Cubic W5Au3 from first principles

This crystal was built from W (Im-3m) by replacing 37.5% of the W by Au in an ordered pattern.

How was it computed?
We optimised the atoms and lattice with plane-wave PBE, keeping the symmetry. For comparison we relaxed it with the machine-learned potential PET-OMat-S and r2SCAN.

Computing times, on virtual CPUs of a shared Intel Xeon (Granite Rapids) server
Method | k-points | One run
PBE | 9×9×9 | 56 s on 1 CPU
r2SCAN | 9×9×9 | 32 s on 1 CPU
PET-OMat-S | n/a | under 1 s on 1 CPU
One run is the wall time to compute the 8-atom cell from scratch, at fixed geometry with those k-points, plus any analysis of its bands, orbitals and charges, which differs between methods.

A machine-learned potential finds that this structure, once disturbed, distorts and gains at least 254 meV per atom. The density of states is a broadened average over interpolated bands, and can be 20% or more from the value at the Fermi level itself.

What does the calculation predict?
Property | Method and value
Formation energy (eV/atom) | PBE gives 0.639, PET-OMat-S gives 0.611, r2SCAN gives 0.708
Volume per atom (Å³) | PBE gives 16.66, PET-OMat-S gives 16.64, r2SCAN gives 16.35
Density of states within 0.4 eV of E_F (states/eV per atom) | PBE gives 1.02, r2SCAN gives 0.95

It has no band gap in PBE, and the states at the Fermi level are mainly W d.

What is known of its stability?
At 0 K, PBE finds it unstable against strain. In PBE it is unstable against its elements.

Where are the atoms?
data_W5Au3
_symmetry_space_group_name_H-M 'Im-3m'
_symmetry_Int_Tables_number 229
_cell_length_a 6.436
_cell_length_b 6.436
_cell_length_c 6.436
_cell_angle_alpha 90
_cell_angle_beta 90
_cell_angle_gamma 90
loop_
_atom_site_label
_atom_site_fract_x
_atom_site_fract_y
_atom_site_fract_z
Au1 0 0 0.5
W1 0.25 0.25 0.25
W2 0 0 0